Relaxed structures: Pb5SnS4Se2

Films of Pb5SnS4Se2 with (10-10) faces were cut to different thicknesses. Each has the bulk's composition, and bare surfaces. Indices refer to the conventional cell of the ordered crystal (P-3m1). The in-plane lattice was held at the bulk's, and all atoms relaxed.

Pb5SnS4Se2 (P-3m1), relaxed in PBEsol (GPAW):
{"group": "P-3m1", "cell": {"a": 4.192, "c": 20.557}, "sites": [["Pb", "1b", 0, 0, 0.5], ["Pb", "2d", "1/3", "2/3", 0.3233], ["Pb", "2d", "1/3", "2/3", 0.8405], ["S", "2c", 0, 0, 0.2414], ["S", "2d", "1/3", "2/3", 0.0769], ["Se", "2d", "1/3", "2/3", 0.5884], ["Sn", "1a", 0, 0, 0]]}

The (10-10) surface of Pb5SnS4Se2 (P-3m1), 3.6 Å film, relaxed in r2SCAN (VASP):
12
Lattice="4.254 0 0 0 20.8463 0 0 0 15.418" pbc="T T F"
Pb 0 17.317 5.251
S 2.127 15.707 6.227
S 0 19.17 7.004
Pb 0 5.803 7.376
Se 0 12.443 7.547
Sn 2.127 0 7.709
Pb 2.127 10.423 7.709
Se 0 8.404 7.871
Pb 0 15.043 8.042
S 0 1.676 8.414
S 2.127 5.14 9.191
Pb 0 3.53 10.167

The (10-10) surface of Pb5SnS4Se2 (P-3m1), 3.6 Å film, relaxed in PBEsol (GPAW):
12
Lattice="4.1911 0 0 0 20.5654 0 0 0 15.418" pbc="T T F"
Pb 0 17.12 5.201
S 2.096 15.464 6.088
S 0 18.888 7.034
Se 0 12.273 7.402
Pb 0 5.699 7.497
Sn 2.096 0 7.709
Pb 2.096 10.283 7.709
Pb 0 14.866 7.921
Se 0 8.292 8.016
S 0 1.678 8.384
S 2.096 5.102 9.33
Pb 0 3.445 10.217

The (10-10) surface of Pb5SnS4Se2 (P-3m1), 7.3 Å film, relaxed in r2SCAN (VASP):
24
Lattice="4.254 0 0 0 20.8463 0 0 0 19.045" pbc="T T F"
Se 0 12.295 6.247
S 0 1.147 6.332
Pb 0 7.215 6.813
Pb 2.127 10.756 7.223
Pb 0 17.852 7.263
Sn 2.127 0.018 7.358
S 2.127 5.689 7.502
S 2.127 16.326 8.062
Pb 0 3.317 8.254
Pb 0 13.945 8.676
S 2.127 1.759 9.328
Se 0 8.652 9.262
S 0 19.087 9.718
Se 2.127 12.194 9.783
Pb 2.127 6.901 10.369
Pb 2.127 17.529 10.791
S 0 4.52 10.983
S 0 15.157 11.543
Sn 0 20.828 11.687
Pb 2.127 2.995 11.783
Pb 0 10.09 11.822
Pb 2.127 13.631 12.232
S 2.127 19.7 12.713
Se 2.127 8.551 12.798

The (10-10) surface of Pb5SnS4Se2 (P-3m1), 7.3 Å film, relaxed in PBEsol (GPAW):
24
Lattice="4.1911 0 0 0 20.5654 0 0 0 19.045" pbc="T T F"
Se 0 12.063 6.263
S 0 1.032 6.42
Pb 0 7.094 6.882
Pb 2.096 10.517 7.244
Pb 0 17.583 7.255
Sn 2.096 20.453 7.457
S 2.096 5.567 7.607
S 2.096 16.071 8.108
Pb 0 3.22 8.289
Pb 0 13.729 8.661
Se 0 8.591 9.27
S 2.096 1.673 9.401
S 0 18.892 9.644
Se 2.096 11.974 9.775
Pb 2.096 6.837 10.384
Pb 2.096 17.345 10.756
S 0 4.494 10.937
S 0 14.998 11.438
Sn 0 0.112 11.589
Pb 2.096 2.983 11.79
Pb 0 10.049 11.802
Pb 2.096 13.471 12.163
S 2.096 19.533 12.625
Se 2.096 8.502 12.782

The (10-10) surface of Pb5SnS4Se2 (P-3m1), 10.9 Å film, relaxed in r2SCAN (VASP):
36
Lattice="4.254 0 0 0 20.8463 0 0 0 22.6721" pbc="T T F"
Se 0 12.501 6.308
S 0 1.452 6.648
Pb 0 6.83 6.762
Pb 0 17.747 6.935
Pb 2.127 10.853 7.221
Sn 2.127 0.085 7.482
S 2.127 5.331 7.667
S 2.127 16.159 7.773
Pb 0 3.222 8.714
Pb 0 14.01 8.697
Se 0 8.649 8.857
S 0 19.104 9.215
S 2.127 1.45 9.799
Se 2.127 12.152 9.881
Pb 2.127 6.851 10.188
Pb 2.127 17.392 10.339
S 0 5.159 11.249
Sn 0 0 11.336
Pb 0 10.423 11.336
S 0 15.688 11.423
Pb 2.127 3.454 12.333
Pb 2.127 13.995 12.485
Se 2.127 8.694 12.791
S 2.127 19.396 12.873
S 0 1.742 13.457
Se 0 12.197 13.815
Pb 0 6.837 13.975
Pb 0 17.624 13.958
S 2.127 4.687 14.899
S 2.127 15.515 15.005
Sn 2.127 20.762 15.19
Pb 2.127 9.993 15.451
Pb 0 3.099 15.737
Pb 0 14.017 15.91
S 0 19.394 16.024
Se 0 8.345 16.364

The (10-10) surface of Pb5SnS4Se2 (P-3m1), 10.9 Å film, relaxed in PBEsol (GPAW):
36
Lattice="4.1911 0 0 0 20.5654 0 0 0 22.6721" pbc="T T F"
Se 0 12.336 6.381
S 0 1.367 6.711
Pb 0 6.73 6.798
Pb 0 17.532 6.948
Pb 2.096 10.688 7.308
Sn 2.096 20.562 7.562
S 2.096 5.227 7.696
S 2.096 15.94 7.795
Pb 0 3.167 8.738
Pb 0 13.861 8.734
Se 0 8.554 8.884
S 0 18.879 9.228
S 2.096 1.438 9.857
Se 2.096 12.018 9.929
Pb 2.096 6.76 10.189
Pb 2.096 17.175 10.356
S 0 5.063 11.228
Sn 0 0 11.336
Pb 0 10.283 11.336
S 0 15.503 11.444
Pb 2.096 3.391 12.316
Pb 2.096 13.806 12.483
Se 2.096 8.547 12.743
S 2.096 19.128 12.815
S 0 1.686 13.444
Se 0 12.011 13.788
Pb 0 6.704 13.938
Pb 0 17.398 13.934
S 2.096 4.626 14.877
S 2.096 15.339 14.976
Sn 2.096 0.004 15.11
Pb 2.096 9.877 15.364
Pb 0 3.034 15.724
Pb 0 13.836 15.874
S 0 19.198 15.961
Se 0 8.23 16.291
